Relaxed structures: FeF3

Biaxial strain was applied to FeF3 in the (0001) plane. Positive strain is tensile. The atoms and the rest of the lattice relaxed, so that the only stress is the imposed one.

FeF3 (R-3c), spin-polarized, relaxed in PBE (doubtful):
{"group": "R-3c", "cell": {"a": 5.419, "c": 13.478}, "sites": [["F", "18e", 0, 0.4477, 0.75], ["Fe", "6b", 0, 0, 0]]}

FeF3 (R-3c), -1.5% biaxial strain in the (0001) plane, spin-polarized, relaxed in PBE:
{"group": "R-3c", "cell": {"a": 5.338, "c": 13.545}, "sites": [["F", "18e", 0, 0.4302, 0.25], ["Fe", "6b", 0, 0, 0]]}

FeF3 (R-3c), +1.5% biaxial strain in the (0001) plane, spin-polarized, relaxed in PBE:
{"group": "R-3c", "cell": {"a": 5.5, "c": 13.421}, "sites": [["F", "18e", 0, 0.475, 0.25], ["Fe", "6b", 0, 0, 0]]}

FeF3 (R-3c), +3% biaxial strain in the (0001) plane, spin-polarized, relaxed in PBE (doubtful):
{"group": "R-3m", "cell": {"a": 5.581, "c": 6.617}, "sites": [["F", "9d", 0, 0.5, 0.5], ["Fe", "3a", 0, 0, 0]]}

FeF3 (R-3c), +3% biaxial strain in the (0001) plane, other dimensions held, spin-polarized, relaxed in PBE:
{"group": "R-3c", "cell": {"a": 5.581, "c": 13.478}, "sites": [["F", "18e", 0, 0.4995, 0.25], ["Fe", "6b", 0, 0, 0]]}
